Crystal record: In2MnNi (P4/mmm)

In2MnNi was built from Al2MnCu (P4/mmm) by replacing Cu by Ni, then replacing Al by In.

Method
The geometry is from PBE (VASP, 500 eV cutoff) under symmetry constraints. Values from the machine-learned potential PET-OMat-S follow a separate relaxation.

Computing times, on virtual CPUs of a shared server
Method | k-points | One run
PBE (VASP) | 13×13×6 | 3.2 min on 2 CPUs
PET-OMat-S | n/a | under 1 s on 1 CPU
One run is the wall time to compute the 4-atom cell from scratch, at fixed geometry with those k-points, plus any analysis of its bands, orbitals and charges, which differs between methods.

The density of states is a broadened average over interpolated bands, and can be 20% or more from the value at the Fermi level itself. The formation energy's elemental references include antiferromagnetic fcc Mn. Bulk In2MnNi (In2MnNi) was computed with parallel spins. At its relaxed geometry under PBE, one antiparallel start ends about 205 meV per magnetic atom higher, and no other order was tried.

Structure
Tetragonal, P4/mmm (No. 123), with a = 3.095 Å, c = 6.983 Å
In 2g (0, 0, 0.234)
Mn 1d (1/2, 1/2, 1/2)
Ni 1c (1/2, 1/2, 0)

Properties
Property | PBE | PET-OMat-S
Formation energy (eV/atom) | 0.053 | 0.052
Spin moment per atom (μB) | 0.80 | n/a
Volume per atom (Å³) | 16.73 | 16.59
Bulk modulus (GPa) | n/a | 75
Density of states within 0.4 eV of E_F (states/eV per atom) | 0.58 | n/a

It has no band gap in PBE, and the states at the Fermi level are mainly Mn d and Ni d.

Stability
At 0 K, PET-OMat-S finds no imaginary vibration in a supercell of 16 atoms. In PBE it is unstable against its elements.